Trigonal Nb2VCr2N5 from first principles

This crystal was derived from Ti2VCr2N5 (R3m; itself made from TiN by substitution) by replacing Ti by Hf, then replacing Hf by Nb.

We optimised the atoms and lattice with plane-wave PBEsol in VASP, keeping the symmetry. We then ran r2SCAN (VASP) on the result. For comparison we relaxed it with the machine-learned potential MACE-MPA-0.

Computing times, on virtual CPUs of a shared Intel Xeon server
Method | k-points | One run
PBEsol (VASP) | 12×12×12 | not given
r2SCAN (VASP) | 12×12×12 | not given
MACE-MPA-0 | n/a | under 1 s on 1 CPU
PBEsol+DMFT (w2dynamics) | 12×12×12 | 22 min on 16 CPUs
One run is the wall time to compute the 10-atom cell from scratch, at fixed geometry with those k-points, plus any analysis of its bands, orbitals and charges, which differs between methods. DMFT's k-points and times are for primitive cells, which can have fewer atoms, and one run covers its bands and all the iterations of its loop.

A machine-learned potential finds that this structure, once disturbed, distorts and gains at least 6 meV per atom. The density of states is a broadened average over interpolated bands, and can be 20% or more from the value at the Fermi level itself. The spins were started parallel, and another order may lie lower. A review of the runs doubts the density of states from PBEsol (VASP), as the average over energy may be far from the value at the Fermi level itself, and can even change the other way.

data_Nb2VCr2N5
_symmetry_space_group_name_H-M 'R3m'
_symmetry_Int_Tables_number 160
_cell_length_a 3.019
_cell_length_b 3.019
_cell_length_c 35.43
_cell_angle_alpha 90
_cell_angle_beta 90
_cell_angle_gamma 120
loop_
_atom_site_label
_atom_site_fract_x
_atom_site_fract_y
_atom_site_fract_z
N1 0 0 0.6957
N2 0 0 0.1021
N3 0 0 0.4981
N4 0 0 0.8954
N5 0 0 0.3013
Nb1 0 0 0.3997
Nb2 0 0 0.5985
V1 0 0 0.2007
Cr1 0 0 0.0055
Cr2 0 0 0.8029

At 0 K, MACE-MPA-0 finds it unstable, with imaginary vibration in a supercell of 40 atoms (down to 112i cm⁻¹).

Property | PBEsol | MACE-MPA-0 | r2SCAN
Formation energy (eV/atom) | −0.928 | −0.763 | n/a
Spin moment per atom (μB) | 0.33 | n/a | 0.52
Volume per atom (Å³) | 9.32 | 9.45 | n/a
Bulk modulus (GPa) | n/a | 254 | n/a
Density of states at E_F (states/eV per atom) | 0.50 | n/a | 0.50

It has no band gap in PBEsol, and the states at the Fermi level are mainly V d, Cr d and Nb d. Dynamical mean-field theory (PBEsol+DMFT in w2dynamics; U = 5.7 eV and J = 0.7 eV on Cr d; U = 3.1 eV and J = 0.48 eV on Nb d; U = 5.8 eV and J = 0.64 eV on V d; a static U of 6 eV on N p) describes the paramagnet at 600 K. Such results depend on U and J, and some true Mott insulators stay metals. The paramagnet is a metal whose carriers scatter off the localised d electrons of Cr, so no mass enhancement is given. It has unscreened d moments of up to 2.5 μB.